Relaxed structures: Au4Ag

In Au4Ag, one Au atom in 24 was replaced by Cd or In. All runs used one cell of 30 atoms, in which the atoms and the lattice relaxed.

Au4Ag (C2/m), relaxed in r2SCAN:
{"group": "C2/m", "cell": {"a": 9.16, "b": 4.141, "c": 6.478, "beta": 134.68}, "sites": [["Ag", "2a", 0, 0, 0], ["Au", "4i", 0.0998, 0.5, 0.8005], ["Au", "4i", 0.2003, 0, 0.6003]]}

Au4Ag (C2/m), relaxed in PBEsol:
{"group": "C2/m", "cell": {"a": 9.108, "b": 4.071, "c": 6.429, "beta": 134.8}, "sites": [["Ag", "2a", 0, 0, 0], ["Au", "4i", 0.1002, 0.5, 0.8005], ["Au", "4i", 0.2005, 0, 0.6004]]}

Au4Ag (C2/m), relaxed in r2SCAN+D3(BJ):
{"group": "C2/m", "cell": {"a": 9.146, "b": 4.097, "c": 6.46, "beta": 134.93}, "sites": [["Ag", "2a", 0, 0, 0], ["Au", "4i", 0.1002, 0.5, 0.8006], ["Au", "4i", 0.2006, 0, 0.6006]]}

Cd substituting for Au in Au4Ag (C2/m), 1 in 24, relaxed in r2SCAN:
30
Lattice="-3.2947 3.2478 -6.251 3.2947 -3.2478 -6.251 -6.4809 -6.3877 0" pbc="T T T"
Au -5.842 -4.468 -10.42
Ag -3.237 -3.176 -10.403
Au -0.634 -1.925 -10.413
Ag -6.472 -6.393 -8.337
Au -3.876 -5.118 -8.339
Au -7.814 -3.8 -8.326
Au -1.284 -3.844 -8.333
Au 1.331 -2.601 -8.333
Au -5.207 -2.53 -8.336
Au -2.602 -1.256 -8.324
Au -4.508 -7.063 -6.251
Au -1.915 -5.785 -6.251
Au -5.825 -4.477 -6.251
Au 0.669 -4.533 -6.251
Ag 3.268 -3.267 -6.251
Ag -3.245 -3.181 -6.251
Cd -7.17 -1.877 -6.251
Au -0.633 -1.923 -6.251
Au -4.58 -0.596 -6.251
Au -1.946 0.668 -6.251
Ag -6.472 -6.393 -4.165
Au -3.876 -5.118 -4.163
Au -7.814 -3.8 -4.176
Au -1.284 -3.844 -4.169
Au 1.331 -2.601 -4.169
Au -5.207 -2.53 -4.166
Au -2.602 -1.256 -4.178
Au -5.842 -4.468 -2.082
Ag -3.237 -3.176 -2.099
Au -0.634 -1.925 -2.089

Cd substituting for Au in Au4Ag (C2/m), 1 in 24, relaxed in PBEsol:
30
Lattice="-3.2341 3.2321 -6.1316 3.2341 -3.2321 -6.1316 -6.4275 -6.4234 0" pbc="T T T"
Au -5.79 -4.497 -10.217
Ag -3.21 -3.2 -10.211
Au -0.638 -1.929 -10.217
Ag -6.422 -6.427 -8.176
Au -3.853 -5.139 -8.181
Au -1.283 -3.858 -8.175
Au -7.73 -3.844 -8.169
Au -5.147 -2.558 -8.179
Au 1.297 -2.59 -8.174
Au -2.571 -1.274 -8.169
Au -4.485 -7.088 -6.132
Au -1.923 -5.79 -6.132
Au -5.772 -4.505 -6.132
Au 0.645 -4.527 -6.132
Ag -3.217 -3.202 -6.132
Ag 3.212 -3.246 -6.132
Cd -7.087 -1.91 -6.132
Au -0.637 -1.928 -6.132
Au -4.512 -0.624 -6.132
Au -1.922 0.658 -6.132
Ag -6.422 -6.427 -4.087
Au -3.853 -5.139 -4.082
Au -1.283 -3.858 -4.088
Au -7.73 -3.844 -4.095
Au -5.147 -2.558 -4.084
Au 1.297 -2.59 -4.089
Au -2.571 -1.274 -4.094
Ag -3.21 -3.2 -2.052
Au -5.79 -4.497 -2.046
Au -0.638 -1.929 -2.047

In substituting for Au in Au4Ag (C2/m), 1 in 24, relaxed in r2SCAN:
30
Lattice="-3.2837 3.2694 -6.1999 3.2837 -3.2694 -6.1999 -6.5076 -6.479 0" pbc="T T T"
Au -5.854 -4.542 -10.334
Ag -3.248 -3.211 -10.305
Au -0.647 -1.948 -10.329
Ag -6.5 -6.485 -8.269
Au -3.894 -5.185 -8.261
Au -7.829 -3.877 -8.256
Au -1.293 -3.889 -8.263
Au -5.218 -2.574 -8.275
Au 1.323 -2.613 -8.273
Au -2.608 -1.278 -8.253
Au -4.543 -7.155 -6.2
Au -1.931 -5.853 -6.2
Au -5.838 -4.556 -6.2
Au 0.657 -4.559 -6.2
Ag 3.244 -3.296 -6.2
Ag -3.252 -3.227 -6.2
In -7.179 -1.935 -6.2
Au -0.642 -1.943 -6.2
Au -4.603 -0.623 -6.2
Au -1.959 0.655 -6.2
Ag -6.5 -6.485 -4.131
Au -3.894 -5.185 -4.139
Au -7.829 -3.877 -4.143
Au -1.293 -3.889 -4.136
Au -5.218 -2.574 -4.125
Au 1.323 -2.613 -4.127
Au -2.608 -1.278 -4.147
Au -5.854 -4.542 -2.065
Ag -3.248 -3.211 -2.095
Au -0.647 -1.948 -2.071

In substituting for Au in Au4Ag (C2/m), 1 in 24, relaxed in PBEsol:
30
Lattice="-3.2547 3.2304 -6.1546 3.2547 -3.2304 -6.1546 -6.4259 -6.3774 0" pbc="T T T"
Au -5.791 -4.464 -10.255
Au -0.636 -1.92 -10.254
Ag -3.208 -3.166 -10.238
Au -3.844 -5.108 -8.205
Au -7.74 -3.81 -8.2
Au -1.272 -3.834 -8.204
Au 1.312 -2.583 -8.209
Au -5.152 -2.53 -8.215
Au -2.576 -1.257 -8.196
Ag 0.006 -0.006 -8.207
Au -4.481 -7.048 -6.155
Au -1.908 -5.76 -6.155
Au -5.767 -4.479 -6.155
Au 0.66 -4.5 -6.155
Ag 3.223 -3.252 -6.155
Ag -3.212 -3.176 -6.155
In -7.101 -1.888 -6.155
Au -0.633 -1.917 -6.155
Au -4.537 -0.604 -6.155
Au -1.936 0.655 -6.155
Au -3.844 -5.108 -4.104
Au -7.74 -3.81 -4.109
Au -1.272 -3.834 -4.105
Au 1.312 -2.583 -4.1
Au -5.152 -2.53 -4.095
Au -2.576 -1.257 -4.113
Ag 0.006 -0.006 -4.102
Au -5.791 -4.464 -2.055
Ag -3.208 -3.166 -2.071
Au -0.636 -1.92 -2.056

In substituting for Au in Au4Ag (C2/m), 1 in 24, relaxed in r2SCAN+D3(BJ):
30
Lattice="-3.2658 3.2432 -6.1704 3.2658 -3.2432 -6.1704 -6.4638 -6.4187 0" pbc="T T T"
Au -5.816 -4.498 -10.285
Ag -3.228 -3.183 -10.26
Au -0.642 -1.931 -10.28
Ag -6.456 -6.425 -8.23
Au -3.867 -5.139 -8.222
Au -1.284 -3.856 -8.225
Au -7.779 -3.839 -8.217
Au 1.318 -2.591 -8.233
Au -5.185 -2.548 -8.234
Au -2.591 -1.267 -8.216
Au -4.511 -7.089 -6.17
Au -1.914 -5.8 -6.17
Au -5.802 -4.51 -6.17
Au 0.658 -4.518 -6.17
Ag 3.231 -3.267 -6.17
Ag -3.23 -3.198 -6.17
In -7.136 -1.911 -6.17
Au -0.638 -1.926 -6.17
Au -4.573 -0.614 -6.17
Au -1.948 0.65 -6.17
Ag -6.456 -6.425 -4.111
Au -3.867 -5.139 -4.119
Au -1.284 -3.856 -4.116
Au -7.779 -3.839 -4.124
Au 1.318 -2.591 -4.107
Au -5.185 -2.548 -4.107
Au -2.591 -1.267 -4.125
Au -5.816 -4.498 -2.056
Ag -3.228 -3.183 -2.081
Au -0.642 -1.931 -2.061
